Relaxed structures: CaNb2Ir2

One point defect at a time was put into CaNb2Ir2: Nb vacancy; Ir vacancy; Ca-on-Ir antisite. The perfect cell has 25 atoms. Its lattice was held, and the atoms relaxed.

A neutral Nb vacancy in CaNb2Ir2 (I4/mmm), 25-atom cell, relaxed in r2SCAN:
{"group": "I-4", "cell": {"a": 9.97, "c": 10.36}, "sites": [["Ca", "2b", 0, 0, 0.5], ["Ca", "8g", 0.098, 0.6869, 0.9942], ["Ir", "4e", 0, 0, 0.1222], ["Ir", "8g", 0.1033, 0.7022, 0.3726], ["Ir", "8g", 0.1077, 0.7175, 0.6183], ["Nb", "2c", 0, 0.5, 0.25], ["Nb", "8g", 0.0967, 0.2088, 0.7539], ["Nb", "8g", 0.0968, 0.1983, 0.2493]]}

A neutral Nb vacancy in CaNb2Ir2 (I4/mmm), 25-atom cell, relaxed in PBEsol:
{"group": "I-4", "cell": {"a": 9.905, "c": 10.3}, "sites": [["Ca", "2b", 0, 0, 0.5], ["Ca", "8g", 0.0983, 0.6879, 0.9946], ["Ir", "4e", 0, 0, 0.1228], ["Ir", "8g", 0.1033, 0.702, 0.3727], ["Ir", "8g", 0.107, 0.7163, 0.6188], ["Nb", "2c", 0, 0.5, 0.25], ["Nb", "8g", 0.0967, 0.2086, 0.7537], ["Nb", "8g", 0.0969, 0.1984, 0.2497]]}

A neutral Ir vacancy in CaNb2Ir2 (I4/mmm), 25-atom cell, relaxed in r2SCAN:
{"group": "I4", "cell": {"a": 9.97, "c": 10.36}, "sites": [["Ca", "2a", 0, 0, 0.5975], ["Ca", "8c", 0.1065, 0.6919, 0.1025], ["Ir", "2a", 0, 0, 0.2184], ["Ir", "8c", 0.1, 0.7014, 0.7248], ["Ir", "8c", 0.1018, 0.6994, 0.4724], ["Nb", "4b", 0, 0.5, 0.3472], ["Nb", "8c", 0.0936, 0.1887, 0.86], ["Nb", "8c", 0.1022, 0.2004, 0.3441]]}

A neutral Ir vacancy in CaNb2Ir2 (I4/mmm), 25-atom cell, relaxed in PBEsol:
{"group": "I4", "cell": {"a": 9.905, "c": 10.3}, "sites": [["Ca", "2a", 0, 0, 0.5981], ["Ca", "8c", 0.1075, 0.6903, 0.1026], ["Ir", "2a", 0, 0, 0.2138], ["Ir", "8c", 0.0995, 0.7022, 0.7255], ["Ir", "8c", 0.1015, 0.7003, 0.472], ["Nb", "4b", 0, 0.5, 0.3475], ["Nb", "8c", 0.0938, 0.1883, 0.8617], ["Nb", "8c", 0.1018, 0.2, 0.3427]]}

A neutral Ca-on-Ir antisite in CaNb2Ir2 (I4/mmm), 25-atom cell, relaxed in r2SCAN:
{"group": "I4", "cell": {"a": 9.97, "c": 10.36}, "sites": [["Ca", "2a", 0, 0, 0.0252], ["Ca", "2a", 0, 0, 0.589], ["Ca", "8c", 0.1012, 0.6923, 0.1007], ["Ir", "2a", 0, 0, 0.2725], ["Ir", "8c", 0.1043, 0.6948, 0.7161], ["Ir", "8c", 0.1071, 0.6909, 0.4721], ["Nb", "4b", 0, 0.5, 0.3428], ["Nb", "8c", 0.0958, 0.1981, 0.8352], ["Nb", "8c", 0.104, 0.208, 0.3578]]}

A neutral Ca-on-Ir antisite in CaNb2Ir2 (I4/mmm), 25-atom cell, relaxed in PBEsol:
{"group": "I4", "cell": {"a": 9.905, "c": 10.3}, "sites": [["Ca", "2a", 0, 0, 0.0228], ["Ca", "2a", 0, 0, 0.5891], ["Ca", "8c", 0.1016, 0.6924, 0.101], ["Ir", "2a", 0, 0, 0.2704], ["Ir", "8c", 0.1038, 0.6952, 0.7167], ["Ir", "8c", 0.1069, 0.6915, 0.4718], ["Nb", "4b", 0, 0.5, 0.3431], ["Nb", "8c", 0.0962, 0.1979, 0.8359], ["Nb", "8c", 0.1038, 0.2081, 0.3575]]}
